Crystal record: HfZrTa2O8 (P-4m2)

HfZrTa2O8 was built from HfZrTi2O8 (P-4m2; itself made from HfO2 by substitution) by replacing Ti by Ta.

Method
PBE: plane-wave DFT (VASP), gave the structure
MACE-MPA-0: machine-learned potential, relaxed for itself

Computing times, on virtual CPUs of a shared server
Method | k-points | One run
PBE (VASP) | 9×9×3 | 3.1 min on 1 CPU
MACE-MPA-0 | n/a | under 1 s on 1 CPU
One run is the wall time to compute the 12-atom cell from scratch, at fixed geometry with those k-points, plus any analysis of its bands, orbitals and charges, which differs between methods.

A machine-learned potential finds that this structure, once disturbed, distorts and gains at least 76 meV per atom. The density of states is a broadened average over interpolated bands, and can be 20% or more from the value at the Fermi level itself. The orbitals' densities at the program's own Fermi level add up to more than the PBE density of states. Two such values in three are over 10% too low, and some by half.

Structure
The crystal is tetragonal (P-4m2). Its primitive cell in fractional coordinates:
a, b, c = 3.592, 3.592, 10.269 Å; α, β, γ = 90°, 90°, 90°
O 0 0.5 0.3452
O 0.5 0 0.3966
O 0.5 0 0.1525
O 0 0.5 0.1009
O 0 0.5 0.8475
O 0.5 0 0.8991
O 0.5 0 0.6548
O 0 0.5 0.6034
Ta 0.5 0.5 0.2496
Ta 0.5 0.5 0.7504
Zr 0 0 0.5
Hf 0 0 0

Stability
At 0 K, MACE-MPA-0 finds it unstable, with imaginary vibration at the zone centre (down to 96i cm⁻¹).

Properties
Formation energy (eV/atom): PBE gives −2.868, MACE-MPA-0 gives −3.071
Volume per atom (Å³): PBE gives 11.04, MACE-MPA-0 gives 11.06
Density of states within 0.4 eV of E_F (states/eV per atom): PBE gives 0.55

It has no band gap in PBE, and the states at the Fermi level are mainly Ta d.